Relaxed structures: Ti3MoSi4

One point defect at a time was put into Ti3MoSi4: Ti vacancy (site 1 of 3); Ti-on-Mo antisite. The perfect cell has 32 atoms. Its lattice was held, and the atoms relaxed.

A neutral Ti vacancy (site 1 of 3) in Ti3MoSi4 (Pm), 32-atom cell, relaxed in r2SCAN (VASP):
31
Lattice="-4.9209 0 6.3857 4.9909 0 6.4394 4.9559 7.3056 0.0269" pbc="T T T"
Mo 0.588 1.826 1.134
Ti 3.156 3.67 2.075
Si 0.827 0.076 3.035
Si 0.827 3.577 3.035
Si -0.682 1.826 3.525
Si 4.287 5.508 3.473
Ti 1.877 5.52 4.332
Ti 6.833 5.438 4.359
Ti -0.648 3.699 5.295
Ti 4.354 3.696 5.314
Ti 4.308 7.26 5.322
Si 1.802 0.051 6.023
Si 1.802 3.602 6.023
Si -3.151 0.016 6.149
Si 6.761 3.637 6.203
Si 3.228 1.826 6.627
Si -1.698 1.826 6.7
Si 3.187 5.455 6.727
Si 8.143 5.504 6.754
Mo 0.665 5.471 7.541
Mo 0.71 1.826 7.567
Mo 5.621 5.488 7.568
Ti 3.17 0.032 8.5
Ti 3.17 3.621 8.5
Ti 3.191 7.288 8.487
Si 0.746 0.027 9.343
Si 0.746 3.626 9.343
Si -0.809 1.826 9.942
Si 4.322 5.45 9.885
Ti 1.876 1.826 10.755
Ti 4.389 7.262 11.726

A neutral Ti vacancy (site 1 of 3) in Ti3MoSi4 (Pm), 32-atom cell, relaxed in PBEsol (VASP):
31
Lattice="-4.9029 0 6.3314 4.9666 0 6.3799 4.9348 7.2894 0.0243" pbc="T T T"
Mo 0.595 1.822 1.123
Ti 3.148 3.664 2.053
Si 0.84 0.083 3.019
Si 0.84 3.562 3.019
Si 4.263 5.498 3.439
Si -0.693 1.822 3.505
Ti 6.798 5.413 4.312
Ti 1.864 5.521 4.287
Ti -0.651 3.694 5.251
Ti 4.336 3.697 5.266
Ti 4.284 7.24 5.275
Si 1.786 0.061 5.935
Si 1.786 3.584 5.935
Si -3.146 0.012 6.097
Si 6.724 3.633 6.145
Si -1.683 1.822 6.639
Si 3.228 1.822 6.563
Si 3.179 5.436 6.666
Si 8.114 5.498 6.69
Mo 0.711 1.822 7.486
Mo 0.671 5.442 7.475
Mo 5.605 5.492 7.5
Ti 3.154 0.036 8.425
Ti 3.154 3.609 8.425
Ti 3.18 7.27 8.409
Si 0.734 0.043 9.263
Si 0.734 3.601 9.263
Si 4.294 5.436 9.795
Si -0.887 1.822 9.895
Ti 1.856 1.822 10.666
Ti 4.368 7.237 11.622

A neutral Ti-on-Mo antisite in Ti3MoSi4 (Pm), 32-atom cell, relaxed in r2SCAN (VASP):
32
Lattice="-4.9209 0 6.3857 4.9909 0 6.4394 4.9559 7.3056 0.0269" pbc="T T T"
Ti 0.634 1.826 1.127
Ti 3.13 3.643 2.097
Si 0.727 3.659 2.915
Si 5.683 7.299 2.942
Si -0.682 1.826 3.476
Si 4.262 5.471 3.5
Ti 1.851 1.826 4.347
Ti 1.864 5.48 4.336
Ti 6.82 5.478 4.363
Ti -0.614 3.663 5.272
Ti 4.334 3.658 5.305
Ti 4.341 7.295 5.299
Si 1.81 0 6.141
Si 1.81 3.653 6.141
Si 6.759 3.66 6.179
Si 1.804 7.299 6.152
Si -1.722 1.826 6.687
Si 3.219 1.826 6.716
Si 3.235 5.478 6.725
Si 8.191 5.48 6.752
Mo 0.656 1.826 7.547
Mo 0.674 5.443 7.547
Mo 5.63 5.515 7.573
Ti -1.791 0.01 8.483
Ti 3.168 0.008 8.517
Ti 3.168 3.644 8.517
Si 0.766 0.009 9.348
Si 0.766 3.643 9.348
Si -0.667 1.826 9.902
Si 4.297 5.487 9.913
Ti 1.92 1.826 10.747
Ti 4.369 7.3 11.718

A neutral Ti-on-Mo antisite in Ti3MoSi4 (Pm), 32-atom cell, relaxed in PBEsol (VASP):
32
Lattice="-4.9029 0 6.3314 4.9666 0 6.3799 4.9348 7.2894 0.0243" pbc="T T T"
Ti 0.636 1.822 1.116
Ti 3.121 3.635 2.077
Si 0.731 3.649 2.89
Si 5.666 7.285 2.914
Si -0.692 1.822 3.448
Si 4.231 5.461 3.473
Ti 1.838 1.822 4.308
Ti 1.848 5.467 4.297
Ti 6.782 5.467 4.321
Ti -0.617 3.653 5.228
Ti 4.311 3.651 5.258
Ti 4.317 7.281 5.253
Si 1.793 0 6.08
Si 1.793 3.645 6.08
Si 6.72 3.649 6.114
Si 1.785 7.285 6.09
Si -1.711 1.822 6.63
Si 3.213 1.822 6.655
Si 3.227 5.467 6.663
Si 8.162 5.467 6.687
Mo 0.656 1.822 7.478
Mo 0.674 5.44 7.479
Mo 5.609 5.494 7.503
Ti -1.782 0.009 8.408
Ti 3.154 0.007 8.439
Ti 3.154 3.637 8.439
Si 0.766 0.008 9.265
Si 0.766 3.637 9.265
Si -0.678 1.822 9.82
Si 4.263 5.473 9.828
Ti 1.9 1.822 10.65
Ti 4.343 7.283 11.613
